Relaxed structures: TiTaNbN3

In TiTaNbN3, every Ta atom was replaced by V, Ru or Hf. Each began in the structure of TiTaNbN3, and the atoms and the lattice relaxed within its symmetry.

TiTaNbN3 (P3m1), unstable to distortion according to a learned potential, relaxed in r2SCAN (VASP):
{"group": "P3m1", "cell": {"a": 3.054, "c": 7.672}, "sites": [["N", "1a", 0, 0, 0.3395], ["N", "1b", "1/3", "2/3", 0.9865], ["N", "1c", "2/3", "1/3", 0.6747], ["Nb", "1c", "2/3", "1/3", 0.1591], ["Ta", "1b", "1/3", "2/3", 0.5063], ["Ti", "1a", 0, 0, 0.8339]]}

TiTaNbN3 (P3m1), unstable to distortion according to a learned potential, relaxed in PBE (Quantum ESPRESSO):
{"group": "P3m1", "cell": {"a": 3.067, "c": 7.656}, "sites": [["N", "1a", 0, 0, 0.3386], ["N", "1b", "1/3", "2/3", 0.9877], ["N", "1c", "2/3", "1/3", 0.6744], ["Nb", "1c", "2/3", "1/3", 0.1595], ["Ta", "1b", "1/3", "2/3", 0.506], ["Ti", "1a", 0, 0, 0.8339]]}

TiTaNbN3 (P3m1), unstable to distortion according to a learned potential, relaxed in SCAN (VASP):
{"group": "P3m1", "cell": {"a": 3.05, "c": 7.698}, "sites": [["N", "1a", 0, 0, 0.3449], ["N", "1b", "1/3", "2/3", 0.9827], ["N", "1c", "2/3", "1/3", 0.6744], ["Nb", "1c", "2/3", "1/3", 0.1596], ["Ta", "1b", "1/3", "2/3", 0.5082], ["Ti", "1a", 0, 0, 0.8302]]}

TiVNbN3 (P3m1), unstable to distortion according to a learned potential, relaxed in r2SCAN (VASP):
{"group": "P3m1", "cell": {"a": 2.989, "c": 7.473}, "sites": [["N", "1a", 0, 0, 0.3509], ["N", "1b", "1/3", "2/3", 0.9852], ["N", "1c", "2/3", "1/3", 0.6634], ["Nb", "1c", "2/3", "1/3", 0.1683], ["Ti", "1a", 0, 0, 0.824], ["V", "1b", "1/3", "2/3", 0.5082]]}

TiVNbN3 (P3m1), unstable to distortion according to a learned potential, relaxed in PBE (Quantum ESPRESSO):
{"group": "P3m1", "cell": {"a": 2.999, "c": 7.468}, "sites": [["N", "1a", 0, 0, 0.3505], ["N", "1b", "1/3", "2/3", 0.9861], ["N", "1c", "2/3", "1/3", 0.6627], ["Nb", "1c", "2/3", "1/3", 0.1682], ["Ti", "1a", 0, 0, 0.8242], ["V", "1b", "1/3", "2/3", 0.5083]]}

TiVNbN3 (P3m1), unstable to distortion according to a learned potential, relaxed in SCAN (VASP):
{"group": "P3m1", "cell": {"a": 2.989, "c": 7.509}, "sites": [["N", "1a", 0, 0, 0.3547], ["N", "1b", "1/3", "2/3", 0.9823], ["N", "1c", "2/3", "1/3", 0.6638], ["Nb", "1c", "2/3", "1/3", 0.1682], ["Ti", "1a", 0, 0, 0.8225], ["V", "1b", "1/3", "2/3", 0.5084]]}

TiRuNbN3 (P3m1), unstable to distortion according to a learned potential, relaxed in PBE (Quantum ESPRESSO):
{"group": "P3m1", "cell": {"a": 3.112, "c": 7.305}, "sites": [["N", "1a", 0, 0, 0.3287], ["N", "1b", "1/3", "2/3", 0.9853], ["N", "1c", "2/3", "1/3", 0.6564], ["Nb", "1c", "2/3", "1/3", 0.167], ["Ru", "1b", "1/3", "2/3", 0.5328], ["Ti", "1a", 0, 0, 0.8297]]}

TiRuNbN3 (P3m1), unstable to distortion according to a learned potential, relaxed in SCAN (VASP):
{"group": "P3m1", "cell": {"a": 3.108, "c": 7.277}, "sites": [["N", "1a", 0, 0, 0.3355], ["N", "1b", "1/3", "2/3", 0.9816], ["N", "1c", "2/3", "1/3", 0.6588], ["Nb", "1c", "2/3", "1/3", 0.1675], ["Ru", "1b", "1/3", "2/3", 0.5323], ["Ti", "1a", 0, 0, 0.8244]]}

TiHfNbN3 (P3m1), relaxed in SCAN (VASP):
{"group": "P3m1", "cell": {"a": 3.11, "c": 7.615}, "sites": [["Hf", "1b", "1/3", "2/3", 0.5035], ["N", "1a", 0, 0, 0.3396], ["N", "1b", "1/3", "2/3", 0.9842], ["N", "1c", "2/3", "1/3", 0.6732], ["Nb", "1c", "2/3", "1/3", 0.159], ["Ti", "1a", 0, 0, 0.8404]]}

TiHfNbN3 (P3m1), held on the lattice of TiTaNbN3, relaxed in r2SCAN (VASP):
{"group": "P3m1", "cell": {"a": 3.055, "c": 7.667}, "sites": [["Hf", "1b", "1/3", "2/3", 0.5035], ["N", "1a", 0, 0, 0.3361], ["N", "1b", "1/3", "2/3", 0.9866], ["N", "1c", "2/3", "1/3", 0.675], ["Nb", "1c", "2/3", "1/3", 0.1592], ["Ti", "1a", 0, 0, 0.8396]]}

TiHfNbN3 (P3m1), held on the lattice of TiTaNbN3, relaxed in PBE (Quantum ESPRESSO):
{"group": "P3m1", "cell": {"a": 3.066, "c": 7.66}, "sites": [["Hf", "1b", "1/3", "2/3", 0.5038], ["N", "1a", 0, 0, 0.3332], ["N", "1b", "1/3", "2/3", 0.9877], ["N", "1c", "2/3", "1/3", 0.6769], ["Nb", "1c", "2/3", "1/3", 0.1586], ["Ti", "1a", 0, 0, 0.8399]]}

TiHfNbN3 (P3m1), held on the lattice of TiTaNbN3, relaxed in SCAN (VASP):
{"group": "P3m1", "cell": {"a": 3.05, "c": 7.699}, "sites": [["Hf", "1b", "1/3", "2/3", 0.5042], ["N", "1a", 0, 0, 0.3397], ["N", "1b", "1/3", "2/3", 0.9833], ["N", "1c", "2/3", "1/3", 0.6748], ["Nb", "1c", "2/3", "1/3", 0.1598], ["Ti", "1a", 0, 0, 0.8383]]}
